Trigonal GeSn2Se2Te from first principles

This crystal was modelled from PbSn2Se2Te (P3m1; itself made from PbSn2Se3 by substitution) by replacing Pb by Ge.

How was it computed?
r2SCAN: meta-GGA DFT (our DFT code), gave the structure
HSE06: hybrid DFT (our DFT code), at the r2SCAN geometry
PBEsol: plane-wave DFT (our DFT code), relaxed for itself

Computing times, on virtual CPUs of a shared AMD EPYC server
Method | k-points | One run
r2SCAN (our DFT code) | 11×11×4 | 1.8 min on 1 CPU
r2SCAN (VASP) | 11×11×4 | not given
PBEsol (our DFT code) | 11×11×4 | 1.7 min on 1 CPU
Hartree-Fock (our DFT code) | 6×6×2 | 2.4 min on 2 CPUs
HSE06 (our DFT code) | 10×10×4 | 92 s on 8 CPUs
One run is the wall time to compute the 6-atom cell from scratch, at fixed geometry with those k-points, plus any analysis of its bands, orbitals and charges, which differs between methods.

Spin-orbit coupling is left out of the properties listed below, though the crystal holds Te.

Where are the atoms?
data_GeSn2Se2Te
_symmetry_space_group_name_H-M 'P3m1'
_symmetry_Int_Tables_number 156
_cell_length_a 4.213
_cell_length_b 4.213
_cell_length_c 11.016
_cell_angle_alpha 90
_cell_angle_beta 90
_cell_angle_gamma 120
loop_
_atom_site_label
_atom_site_fract_x
_atom_site_fract_y
_atom_site_fract_z
Se1 0.6667 0.3333 0.1771
Se2 0.3333 0.6667 0.5127
Sn1 0.6667 0.3333 0.6449
Sn2 0 0 0.3094
Te1 0 0 0.8613
Ge1 0.3333 0.6667 0.9946

What does the calculation predict?
Method | Band gap (eV) | Formation energy (eV/atom) | Volume per atom (Å³) | Harmonic-mean electron mass (m_e)
r2SCAN | 0.46 | −0.278 | 28.21 | 0.305
HSE06 | 0.58 | n/a | n/a | 0.241
PBEsol | n/a | −0.322 | 26.35 | n/a

In r2SCAN the gap is direct. In VASP, r2SCAN gives a harmonic-mean electron mass of 0.339 m_e. Hartree-Fock typically makes a semiconductor's gap 5.9 eV too wide. Hartree-Fock in our DFT code disagrees on the band gap, giving 3.95 eV. r2SCAN+SOC in our DFT code has no result, as its electronic state failed the program's own checks.

What is known of its stability?
At 0 K, the machine-learned potential PET-OMAD-S finds no imaginary vibration in a supercell of 24 atoms.